Relaxed structures: CuZn2P2O8

Films of CuZn2P2O8 with (001) faces were cut to different thicknesses. Each has the bulk's composition, and bare surfaces. Indices refer to the conventional cell of the ordered crystal (P-1). The in-plane lattice was held at the bulk's, and all atoms relaxed.

CuZn2P2O8 (P-1), spin-polarized, relaxed in r2SCAN+D3(BJ):
{"group": "P-1", "cell": {"a": 4.846, "b": 5.176, "c": 6.451, "alpha": 71.23, "beta": 86.4, "gamma": 67.88}, "sites": [["Cu", "1a", 0, 0, 0], ["O", "2i", 0.1477, 0.6716, 0.6582], ["O", "2i", 0.2334, 0.2266, 0.9925], ["O", "2i", 0.3336, 0.6376, 0.1737], ["O", "2i", 0.3989, 0.1574, 0.6327], ["P", "2i", 0.3586, 0.3582, 0.7737], ["Zn", "2i", 0.2794, 0.2465, 0.3104]]}

The (001) surface of CuZn2P2O8 (P-1), 6.1 Å film, spin-polarized, relaxed in HSE06:
13
Lattice="5.2311 -0.0028 0 -1.8505 4.5158 0 0 0 17.514" pbc="T T F"
O 0.855 2.903 6.5
O 3.035 4.217 6.487
Zn -0.412 1.57 7.043
P 2.136 3.247 7.234
O 2.93 1.939 7.594
O 1.785 3.941 8.601
Cu 2.072 0.449 8.757
O 0.508 1.472 8.913
O -0.637 3.474 9.92
P 0.157 2.166 10.28
Zn 2.705 3.843 10.471
O 4.489 1.194 11.027
O 1.438 2.511 11.014

The (001) surface of CuZn2P2O8 (P-1), 6.1 Å film, spin-polarized, relaxed in PBEsol:
13
Lattice="5.2163 0 0 -1.8429 4.4958 0 0 0 17.514" pbc="T T F"
O 0.834 2.885 6.484
O 3.028 4.204 6.462
Zn -0.403 1.552 7.064
P 2.124 3.233 7.224
O 2.934 1.92 7.592
O 1.783 3.927 8.608
Cu 2.066 0.448 8.757
O 0.507 1.465 8.906
O -0.645 3.472 9.922
P 0.166 2.159 10.29
Zn 2.692 3.84 10.45
O 1.455 2.507 11.03
O 4.478 1.188 11.052

The (001) surface of CuZn2P2O8 (P-1), 6.1 Å film, spin-polarized, relaxed in r2SCAN:
13
Lattice="5.2061 0.0032 0 -1.8365 4.4995 0 0 0 17.514" pbc="T T F"
O 0.855 2.904 6.494
O 3.048 4.209 6.488
Zn -0.394 1.567 7.053
P 2.138 3.243 7.232
O 2.93 1.928 7.595
O 1.789 3.93 8.607
Cu 2.062 0.45 8.757
O 0.499 1.469 8.907
O -0.642 3.471 9.919
P 0.15 2.156 10.282
Zn 2.682 3.832 10.461
O 4.446 1.193 11.026
O 1.434 2.495 11.02

The (001) surface of CuZn2P2O8 (P-1), 6.1 Å film, spin-polarized, relaxed in r2SCAN+D3(BJ):
13
Lattice="5.1746 0.0035 0 -1.8251 4.4889 0 0 0 17.514" pbc="T T F"
O 0.853 2.907 6.488
O 3.055 4.196 6.495
Zn -0.382 1.564 7.049
P 2.135 3.235 7.233
O 2.916 1.915 7.593
O 1.784 3.917 8.608
Cu 2.05 0.449 8.757
O 0.491 1.469 8.906
O -0.641 3.471 9.92
P 0.14 2.151 10.281
Zn 2.657 3.823 10.465
O 4.394 1.195 11.019
O 1.421 2.48 11.026

The (001) surface of CuZn2P2O8 (P-1), 12.3 Å film, spin-polarized, relaxed in HSE06:
26
Lattice="5.2311 -0.0028 0 -1.8505 4.5158 0 0 0 23.6621" pbc="T T F"
O 0.854 2.897 6.491
O 3.035 4.188 6.492
Zn -0.418 1.552 6.98
P 2.134 3.22 7.241
O 2.928 1.898 7.561
O 1.79 3.882 8.622
Cu 2.081 0.423 8.713
O 0.504 1.456 8.85
O -0.69 3.475 9.787
P 0.029 2.144 10.157
Zn 2.692 3.801 10.606
O 4.277 1.22 10.848
O 1.263 2.442 11.023
O 3.102 3.42 12.639
O 1.938 0.126 12.814
Zn 1.673 2.062 13.056
P -0.895 3.721 13.505
O -0.176 2.391 13.875
O -1.37 4.409 14.812
Cu 4.134 0.923 14.949
O 2.575 1.98 15.04
O 1.437 3.964 16.101
P 2.23 2.642 16.421
Zn -0.448 4.313 16.682
O 1.33 1.674 17.171
O 3.511 2.966 17.172

The (001) surface of CuZn2P2O8 (P-1), 12.3 Å film, spin-polarized, relaxed in PBEsol:
26
Lattice="5.2163 0 0 -1.8429 4.4958 0 0 0 23.6621" pbc="T T F"
O 0.831 2.879 6.494
O 3.026 4.171 6.486
Zn -0.411 1.532 7.015
P 2.12 3.202 7.251
O 2.928 1.874 7.575
Cu 2.073 0.419 8.73
O 1.787 3.864 8.651
O 0.497 1.441 8.855
O -0.707 3.469 9.793
P 0.022 2.131 10.175
Zn 2.674 3.788 10.603
O 4.244 1.215 10.881
O 1.269 2.432 11.042
O 3.087 3.408 12.621
O 1.954 0.129 12.781
Zn 1.681 2.052 13.06
P -0.883 3.709 13.487
O -0.154 2.371 13.87
O -1.358 4.399 14.807
Cu 4.126 0.925 14.933
O 2.568 1.976 15.011
O 1.428 3.966 16.087
P 2.235 2.638 16.411
Zn -0.449 4.308 16.647
O 1.329 1.669 17.176
O 3.525 2.96 17.168

The (001) surface of CuZn2P2O8 (P-1), 12.3 Å film, spin-polarized, relaxed in r2SCAN:
26
Lattice="5.2061 0.0032 0 -1.8365 4.4995 0 0 0 23.6621" pbc="T T F"
O 0.851 2.904 6.514
O 3.046 4.183 6.521
Zn -0.402 1.552 7.015
P 2.135 3.219 7.268
O 2.924 1.89 7.589
Cu 2.068 0.428 8.741
O 1.792 3.874 8.658
O 0.486 1.452 8.869
O -0.699 3.477 9.805
P 0.011 2.138 10.18
Zn 2.659 3.798 10.613
O 4.222 1.23 10.873
O 1.253 2.427 11.043
O 3.098 3.422 12.619
O 1.966 0.119 12.789
Zn 1.691 2.051 13.049
P -0.866 3.708 13.482
O -0.156 2.369 13.857
O -1.342 4.393 14.793
Cu 4.12 0.921 14.921
O 2.559 1.975 15.004
O 1.426 3.959 16.073
P 2.216 2.63 16.394
Zn -0.453 4.293 16.647
O 1.304 1.666 17.141
O 3.5 2.945 17.148

The (001) surface of CuZn2P2O8 (P-1), 12.3 Å film, spin-polarized, relaxed in r2SCAN+D3(BJ):
26
Lattice="5.1746 0.0035 0 -1.8251 4.4889 0 0 0 23.6621" pbc="T T F"
O 0.844 2.912 6.524
O 3.047 4.175 6.542
Zn -0.397 1.554 7.024
P 2.126 3.217 7.284
O 2.905 1.884 7.605
O 1.781 3.868 8.674
Cu 2.051 0.435 8.76
O 0.469 1.454 8.879
O -0.702 3.482 9.821
P -0.005 2.138 10.19
Zn 2.628 3.799 10.624
O 4.165 1.238 10.879
O 1.239 2.413 11.052
O 3.085 3.423 12.61
O 1.985 0.109 12.783
Zn 1.696 2.037 13.038
P -0.845 3.694 13.472
O -0.148 2.35 13.841
O -1.319 4.377 14.783
Cu 4.099 0.912 14.902
O 2.544 1.968 14.988
O 1.42 3.952 16.057
P 2.199 2.618 16.378
Zn -0.453 4.278 16.638
O 1.278 1.661 17.12
O 3.48 2.923 17.138

The (001) surface of CuZn2P2O8 (P-1), 18.4 Å film, spin-polarized, relaxed in HSE06:
39
Lattice="5.2311 -0.0028 0 -1.8505 4.5158 0 0 0 29.8102" pbc="T T F"
O 0.868 2.903 6.469
O 3.049 4.193 6.47
Zn -0.404 1.557 6.954
P 2.149 3.225 7.22
O 2.942 1.903 7.538
O 1.804 3.886 8.602
Cu 2.096 0.428 8.689
O 0.516 1.458 8.825
O -0.675 3.478 9.767
P 0.042 2.145 10.131
Zn 2.711 3.803 10.596
O 4.291 1.223 10.825
O 1.28 2.438 10.994
O 3.101 3.417 12.631
O 1.936 0.103 12.815
Zn 1.671 2.041 13.007
P -0.895 3.696 13.51
O -0.178 2.352 13.841
O -1.364 4.351 14.833
Cu 4.144 0.898 14.905
O 2.57 1.963 14.977
O 1.383 3.962 15.969
P 2.1 2.618 16.301
Zn -0.466 4.273 16.803
O 1.12 1.695 16.995
O 3.336 2.894 17.18
O -0.075 3.876 18.816
O 3.996 0.572 18.985
Zn 3.726 2.508 19.214
P 1.164 4.169 19.68
O 1.881 2.836 20.043
O 2.54 0.34 20.986
Cu 0.96 1.37 21.121
O -0.599 2.428 21.209
O -1.736 4.411 22.272
P -0.943 3.089 22.59
Zn 3.46 0.241 22.856
O 3.387 2.118 23.34
O 0.337 3.411 23.342

The (001) surface of CuZn2P2O8 (P-1), 18.4 Å film, spin-polarized, relaxed in PBEsol:
39
Lattice="5.2163 0 0 -1.8429 4.4958 0 0 0 29.8102" pbc="T T F"
O 0.846 2.883 6.498
O 3.042 4.171 6.49
Zn -0.397 1.534 7.013
P 2.136 3.204 7.256
O 2.943 1.875 7.578
Cu 2.089 0.419 8.731
O 1.803 3.864 8.657
O 0.508 1.439 8.852
O -0.689 3.47 9.797
P 0.036 2.129 10.172
Zn 2.695 3.788 10.618
O 4.258 1.216 10.881
O 1.289 2.421 11.033
O 3.082 3.407 12.635
O 1.952 0.098 12.803
Zn 1.678 2.026 13.027
P -0.884 3.68 13.512
O -0.16 2.326 13.853
Cu 4.132 0.896 14.905
O -1.351 4.337 14.853
O 2.557 1.951 14.957
O 1.365 3.961 15.957
P 2.089 2.608 16.298
Zn -0.472 4.262 16.783
O 1.097 1.694 17.007
O 3.339 2.881 17.175
O -0.084 3.867 18.777
O 4.006 0.576 18.929
Zn 3.726 2.5 19.192
P 1.17 4.159 19.638
O 1.895 2.818 20.013
O 2.54 0.353 20.958
Cu 0.96 1.373 21.079
O -0.598 2.424 21.153
O -1.737 4.413 22.232
P -0.93 3.084 22.554
Zn 3.445 0.258 22.797
O 3.379 2.117 23.32
O 0.36 3.405 23.312

The (001) surface of CuZn2P2O8 (P-1), 18.4 Å film, spin-polarized, relaxed in r2SCAN:
39
Lattice="5.2061 0.0032 0 -1.8365 4.4995 0 0 0 29.8102" pbc="T T F"
O 0.852 2.9 6.52
O 3.047 4.178 6.525
Zn -0.401 1.547 7.017
P 2.136 3.214 7.274
O 2.926 1.885 7.593
Cu 2.071 0.424 8.745
O 1.795 3.869 8.664
O 0.487 1.445 8.87
O -0.694 3.473 9.813
P 0.015 2.132 10.182
Zn 2.671 3.795 10.633
O 4.227 1.227 10.879
O 1.263 2.417 11.039
O 3.089 3.42 12.641
O 1.957 0.094 12.815
Zn 1.683 2.028 13.025
P -0.872 3.683 13.513
O -0.164 2.331 13.849
O -1.338 4.338 14.844
Cu 4.125 0.9 14.905
O 2.545 1.957 14.966
O 1.371 3.964 15.961
P 2.079 2.612 16.297
Zn -0.476 4.267 16.785
O 1.087 1.701 16.995
O 3.324 2.878 17.169
O -0.056 3.879 18.771
O 4.023 0.572 18.931
Zn 3.742 2.504 19.177
P 1.192 4.163 19.629
O 1.901 2.823 19.997
O 2.557 0.35 20.94
Cu 0.972 1.372 21.065
O -0.588 2.427 21.146
O -1.719 4.411 22.217
P -0.929 3.081 22.536
Zn 3.444 0.249 22.793
O 3.366 2.121 23.285
O 0.355 3.396 23.29

The (001) surface of CuZn2P2O8 (P-1), 18.4 Å film, spin-polarized, relaxed in r2SCAN+D3(BJ):
39
Lattice="5.1746 0.0035 0 -1.8251 4.4889 0 0 0 29.8102" pbc="T T F"
O 0.836 2.917 6.55
O 3.039 4.177 6.567
Zn -0.405 1.558 7.045
P 2.118 3.221 7.311
O 2.897 1.887 7.629
O 1.775 3.87 8.701
Cu 2.045 0.438 8.784
O 0.46 1.454 8.9
O -0.706 3.486 9.848
P -0.01 2.139 10.211
Zn 2.629 3.803 10.661
O 4.161 1.242 10.905
O 1.241 2.408 11.065
O 3.07 3.428 12.649
O 1.97 0.088 12.823
Zn 1.683 2.019 13.031
P -0.856 3.675 13.518
O -0.161 2.318 13.85
O -1.322 4.329 14.848
Cu 4.1 0.898 14.905
O 2.522 1.952 14.962
O 1.361 3.962 15.96
P 2.056 2.605 16.292
Zn -0.483 4.262 16.779
O 1.056 1.703 16.987
O 3.305 2.856 17.161
O -0.041 3.872 18.745
O 4.038 0.553 18.905
Zn 3.745 2.481 19.149
P 1.21 4.141 19.599
O 1.906 2.795 19.962
O 2.565 0.337 20.91
Cu 0.981 1.354 21.026
O -0.575 2.41 21.109
O -1.697 4.394 22.181
P -0.918 3.06 22.499
Zn 3.43 0.234 22.766
O 3.335 2.107 23.243
O 0.364 3.363 23.26
